Relaxed structures: Hf4CN3

The amount of B in Hf4CN3 was varied, by putting it in place of one N atom (site 1 of 2) in cells of 32 and 16 atoms. In each cell the atoms and the lattice relaxed.

B substituting for N (site 1 of 2) in Hf4CN3 (Cmmm), 8.33% B, relaxed in r2SCAN (VASP):
{"group": "C2/m", "cell": {"a": 12.901, "b": 6.452, "c": 11.177, "beta": 125.23}, "sites": [["B", "2a", 0, 0, 0], ["C", "8j", 0.0001, 0.2518, 0.2519], ["Hf", "4i", 0.1223, 0.5, 0.2482], ["Hf", "4i", 0.1233, 0, 0.7507], ["Hf", "4i", 0.1244, 0, 0.2499], ["Hf", "4i", 0.1244, 0.5, 0.7517], ["Hf", "8j", 0.1237, 0.2504, 0.9985], ["Hf", "8j", 0.1239, 0.2498, 0.4974], ["N", "2b", 0, 0.5, 0], ["N", "2c", 0, 0, 0.5], ["N", "2d", 0, 0.5, 0.5], ["N", "4i", 0.2492, 0.5, 0.4978], ["N", "4i", 0.2498, 0, 0.0001], ["N", "8j", 0.2472, 0.2479, 0.747]]}

B substituting for N (site 1 of 2) in Hf4CN3 (Cmmm), 8.33% B, relaxed in PBEsol (VASP):
{"group": "C2/m", "cell": {"a": 12.833, "b": 6.42, "c": 11.12, "beta": 125.24}, "sites": [["B", "2c", 0, 0, 0.5], ["C", "8j", 0.2485, 0.2485, 0.2485], ["Hf", "4i", 0.1257, 0.5, 0.7485], ["Hf", "4i", 0.1259, 0, 0.7512], ["Hf", "4i", 0.1265, 0, 0.2512], ["Hf", "4i", 0.1268, 0.5, 0.2504], ["Hf", "8j", 0.1255, 0.2516, 0.501], ["Hf", "8j", 0.1262, 0.2501, 0.002], ["N", "2a", 0, 0, 0], ["N", "2b", 0, 0.5, 0], ["N", "2d", 0, 0.5, 0.5], ["N", "4i", 0.2487, 0.5, 0.9979], ["N", "4i", 0.2494, 0, 0.4998], ["N", "8j", 0.0002, 0.2518, 0.7524]]}

B substituting for N (site 1 of 2) in Hf4CN3 (Cmmm), 16.7% B, relaxed in r2SCAN (VASP):
16
Lattice="3.2422 4.5818 3.2398 -3.2422 -4.5818 3.2398 3.24 -4.5802 3.2398" pbc="T T T"
N 0 0 1.62
Hf 1.591 -4.581 3.24
B -1.621 -2.291 3.24
N 1.62 -2.29 3.24
Hf 1.649 0.001 3.24
N 1.621 2.291 3.24
Hf 0.004 -6.859 4.864
C -0.001 -4.581 4.86
Hf -0.006 -2.303 4.855
Hf 3.246 -2.277 4.855
N 0 0 4.86
C 3.241 0.001 4.86
Hf 3.236 2.279 4.864
Hf 1.611 -4.579 6.48
N 1.62 -2.29 6.48
Hf 1.629 -0.002 6.48

B substituting for N (site 1 of 2) in Hf4CN3 (Cmmm), 16.7% B, relaxed in PBEsol (VASP):
16
Lattice="3.2215 4.5561 3.2233 -3.2215 -4.5561 3.2233 3.2245 -4.5582 3.2233" pbc="T T T"
N 0 0 1.612
Hf 1.592 -4.558 3.223
B -1.611 -2.278 3.223
N 1.612 -2.279 3.223
Hf 1.632 0 3.223
N 1.611 2.278 3.223
Hf 0.001 -6.827 4.833
C 0.002 -4.557 4.835
Hf 0.002 -2.287 4.837
Hf 3.222 -2.271 4.837
N 0 0 4.835
C 3.223 -0.001 4.835
Hf 3.224 2.269 4.833
Hf 1.608 -4.549 6.447
N 1.612 -2.279 6.447
Hf 1.616 -0.009 6.447
